Crystal record: FeMoS4Cl (P4/nmm)

This crystal was modelled from FeMoO4Cl (P4/nmm) by replacing O by S.

How was it computed?
rVV10: plane-wave DFT (our DFT code), gave the structure
r2SCAN+rVV10: meta-GGA DFT (our DFT code), relaxed for itself

Computing times, on virtual CPUs of a shared AMD EPYC server
Method | k-points | One run
rVV10 (our DFT code) | 4×4×5 | 93 s on 2 CPUs
r2SCAN+rVV10 (our DFT code) | 4×4×5 | 70 s on 2 CPUs
TASK (GPAW) | 4×4×5 | not given
HSE06 (our DFT code) | 4×4×5 | 3 min on 8 CPUs
sX-LDA (VASP) | 2×2×3 | not given
One run is the wall time to compute the 14-atom cell from scratch, at fixed geometry with those k-points, plus any analysis of its bands, orbitals and charges, which differs between methods.

An atom moved by 0.9 Å as the cell relaxed, so its bonds may not be those that it was built with. The formation energy's elemental references include the S8 molecule. Bulk FeMoS4Cl was computed with one antiparallel order, which can lower its symmetry. At its relaxed geometry under rVV10, the parallel order ends within 15 meV per magnetic atom, so the true order is left open. The geometry comes from the rVV10 functional, which tends to make lattice constants too large, by up to about 3%.

Where are the atoms?
The crystal is tetragonal (P4/nmm). Its primitive cell in extended XYZ format, in Å:
14
Lattice="7.9007 0 0 0 7.9007 0 0 0 5.5596" pbc="T T T"
S 3.95 2.235 1.407
S 0 1.716 4.153
S 1.716 0 1.407
S 2.235 3.95 4.153
S 3.95 5.666 1.407
S 0 6.185 4.153
S 6.185 0 1.407
S 5.666 3.95 4.153
Cl 3.95 0 4.064
Cl 0 3.95 1.495
Fe 3.95 0 0.674
Fe 0 3.95 4.885
Mo 0 0 5.559
Mo 3.95 3.95 5.559

What does the calculation predict?
Method | Formation energy (eV/atom) | Volume per atom (Å³) | Bulk modulus (GPa) | Shear modulus (GPa)
rVV10 | −0.427 | 24.79 | 25 | 8
r2SCAN+rVV10 | −0.474 | 25.27 | n/a | n/a

It has no band gap in rVV10. PBEsol+DMFT in the program w2dynamics has no result, as it moved more charge than its fixed density allows.

What is known of its stability?
At 0 K, rVV10 finds it unstable, with imaginary vibration at the zone centre (down to 90i cm⁻¹).